Relaxed structures: CrSe

Shear strain was applied to CrSe between [1-100] and [0001]. The strain is the decrease of the right angle between them, in hundredths of a radian. Only the atoms relaxed in the strained cells.

CrSe (P63/mmc), +1.8% shear strain between [1-100] and [0001], spin-polarized, not the ground state, relaxed in PBE (VASP):
{"group": "C2/m", "cell": {"a": 6.53, "b": 3.77, "c": 6.116, "beta": 91.03}, "sites": [["Cr", "2a", 0, 0, 0], ["Cr", "2c", 0, 0, 0.5], ["Se", "4i", 0.1665, 0.5, 0.25]]}

CrSe (P63/mmc), +3.6% shear strain between [1-100] and [0001], spin-polarized, not the ground state, relaxed in PBE (VASP):
{"group": "C2/m", "cell": {"a": 6.531, "b": 3.77, "c": 6.117, "beta": 92.06}, "sites": [["Cr", "2a", 0, 0, 0], ["Cr", "2c", 0, 0, 0.5], ["Se", "4i", 0.1661, 0.5, 0.2501]]}

CrSe (P63/mmc), +5.4% shear strain between [1-100] and [0001], spin-polarized, not the ground state, relaxed in PBE (VASP):
{"group": "C2/m", "cell": {"a": 6.532, "b": 3.77, "c": 6.118, "beta": 93.09}, "sites": [["Cr", "2a", 0, 0, 0], ["Cr", "2c", 0, 0, 0.5], ["Se", "4i", 0.1654, 0.5, 0.2503]]}
